Relaxed structures: CuCrSe2

Films of CuCrSe2 with (11-20) faces were cut to different thicknesses. Each has the bulk's composition, and bare surfaces. The in-plane lattice was held at the bulk's, and all atoms relaxed.

The (11-20) surface of CuCrSe2 (R3m), 3.6 Å film, spin-polarized, relaxed in LDA (VASP):
8
Lattice="6.5368 0.0027 0 -2.0272 5.9664 0 0 0 14.8203" pbc="T T F"
Se 3.6 4.117 6.21
Se 0.846 1.815 6.426
Cu 2.961 2.159 7.31
Cr 5.476 2.942 7.296
Cu 1.948 5.142 7.511
Cr 4.462 5.925 7.524
Se -0.167 4.798 8.394
Se 4.613 1.134 8.611

The (11-20) surface of CuCrSe2 (R3m), 5.5 Å film, spin-polarized, relaxed in LDA (VASP):
12
Lattice="6.5368 0.0027 0 -2.0272 5.9664 0 0 0 16.6405" pbc="T T F"
Se 3.717 4.498 6.34
Se 0.775 1.465 6.468
Cr 5.442 2.886 6.865
Cu 2.739 2.507 7.02
Se 4.342 1.253 8.32
Se -0.002 4.456 8.32
Cu 2.322 4.691 8.32
Cr -1.923 5.95 8.32
Cu 2.739 2.507 9.621
Cr 5.442 2.886 9.776
Se 0.775 1.465 10.172
Se 3.717 4.498 10.3

The (11-20) surface of CuCrSe2 (R3m), 7.3 Å film, spin-polarized, relaxed in LDA (VASP):
16
Lattice="6.5368 0.0027 0 -2.0272 5.9664 0 0 0 18.4608" pbc="T T F"
Se 0.753 1.71 6.348
Se 3.853 4.452 6.288
Cu 2.77 2.531 7.026
Cr 5.401 2.844 7.153
Cr 0.091 0.161 8.065
Cu 2.244 4.732 8.09
Se 4.227 1.143 8.262
Se -0.109 4.489 8.47
Se 0.905 1.505 9.99
Se 3.213 4.126 10.199
Cu 3.258 1.749 10.371
Cr -0.923 3.144 10.395
Cr 4.387 5.827 11.308
Cu 1.756 5.514 11.435
Se -0.26 4.693 12.113
Se 4.866 1.469 12.173
